Relaxed structures: TaV2

In TaV2, every Ta atom was replaced by Mo or W. Each began in the structure of TaV2, and the atoms and the lattice relaxed within its symmetry.

TaV2 (Fd-3m), relaxed in mBEEF (VASP):
{"group": "Fd-3m", "origin": 2, "cell": {"a": 7.061}, "sites": [["Ta", "8a", 0.125, 0.125, 0.125], ["V", "16d", 0, 0, 0.5]]}

MoV2 (Fd-3m), relaxed in LDA (ABINIT):
{"group": "Fd-3m", "origin": 2, "cell": {"a": 6.872}, "sites": [["Mo", "8a", 0.125, 0.125, 0.125], ["V", "16d", 0, 0, 0.5]]}

MoV2 (Fd-3m), relaxed in mBEEF (VASP):
{"group": "Fd-3m", "origin": 2, "cell": {"a": 6.962}, "sites": [["Mo", "8a", 0.125, 0.125, 0.125], ["V", "16d", 0, 0, 0.5]]}

WV2 (Fd-3m), relaxed in LDA (ABINIT):
{"group": "Fd-3m", "origin": 2, "cell": {"a": 6.862}, "sites": [["V", "16d", 0, 0, 0.5], ["W", "8a", 0.125, 0.125, 0.125]]}

WV2 (Fd-3m), relaxed in mBEEF (VASP):
{"group": "Fd-3m", "origin": 2, "cell": {"a": 6.934}, "sites": [["V", "16d", 0, 0, 0.5], ["W", "8a", 0.125, 0.125, 0.125]]}

WV2 (Fd-3m), held on the lattice of TaV2, relaxed in r2SCAN (VASP):
{"group": "Fd-3m", "origin": 2, "cell": {"a": 7.107}, "sites": [["V", "16d", 0, 0, 0.5], ["W", "8a", 0.125, 0.125, 0.125]]}

WV2 (Fd-3m), held on the lattice of TaV2, relaxed in LDA (ABINIT):
{"group": "Fd-3m", "origin": 2, "cell": {"a": 6.981}, "sites": [["V", "16d", 0, 0, 0.5], ["W", "8a", 0.125, 0.125, 0.125]]}

WV2 (Fd-3m), held on the lattice of TaV2, relaxed in mBEEF (VASP):
{"group": "Fd-3m", "origin": 2, "cell": {"a": 7.061}, "sites": [["V", "16d", 0, 0, 0.5], ["W", "8a", 0.125, 0.125, 0.125]]}
